Trigonal LiAg3Lu4Te8 from first principles

LiAg3Lu4Te8 was built from LiLuTe2 (P-3m1) by replacing 75% of the Li by Ag in an ordered pattern.

HSE06: hybrid DFT (VASP), gave the structure
r2SCAN: meta-GGA DFT (VASP), relaxed for itself
PET-MAD-S 1.6: machine-learned potential, relaxed for itself

Computing times, on virtual CPUs of a shared AMD EPYC server
Method | k-points | One run
HSE06 (VASP) | 2×2×2 | 11 min on 16 CPUs
r2SCAN (VASP) | 4×3×3 | 4 min on 8 CPUs
SCAN+rVV10 (VASP) | 4×3×3 | 3.3 min on 16 CPUs
PBEsol0 (VASP) | 2×2×2 | 7 min on 16 CPUs
PET-MAD-S 1.6 | n/a | under 1 s on 1 CPU
One run is the wall time to compute the 16-atom cell from scratch, at fixed geometry with those k-points, plus any analysis of its bands, orbitals and charges, which differs between methods. Semilocal runs correct the energies, forces and stresses of HSE06 (VASP) for a coarse k-mesh, and a single run's time leaves them out.

Spin-orbit coupling is left out of the properties listed below, though the crystal holds Te. The HSE06 k-mesh is coarse, which can put its gap about 0.1 eV off. A review of the runs doubts the volume per atom and band gap from HSE06 (VASP), as the cell may not be fully relaxed. A review of the runs doubts the band gap and formation energy from PBEsol0 (VASP), as the result may owe much to the strain of another method's geometry.

The crystal is trigonal, P-3m1 (No. 164), with a = 8.546 Å, c = 7.019 Å. Its sites are Ag 3e (0, 1/2, 0); Li 1a (0, 0, 0); Te 2d (2/3, 1/3, 0.250), 6i (0.1655, 0.3310, 0.249); Lu 3f (0, 1/2, 1/2), 1b (0, 0, 1/2).

Property | Method and value
Band gap (eV) | HSE06 gives 1.34, r2SCAN gives 1.02
Formation energy (eV/atom) | HSE06 gives −1.147, r2SCAN gives −1.118, PET-MAD-S 1.6 gives −1.121
Volume per atom (Å³) | HSE06 gives 27.75, r2SCAN gives 28.00, PET-MAD-S 1.6 gives 27.78
Bulk modulus (GPa) | PET-MAD-S 1.6 gives 48
Harmonic-mean electron mass (m_e) | r2SCAN gives 0.501
Harmonic-mean hole mass (m_e) | r2SCAN gives 0.25

In HSE06 the gap is nearly direct in this ordered cell; the valence edge is mainly Te p. PBEsol in the program GPAW disagrees on the band gap, giving 0.41 eV. The hybrid PBEsol0 in the program VASP disagrees on the band gap, giving 1.90 eV.

At 0 K, PET-MAD-S 1.6 finds no imaginary vibration at the zone centre.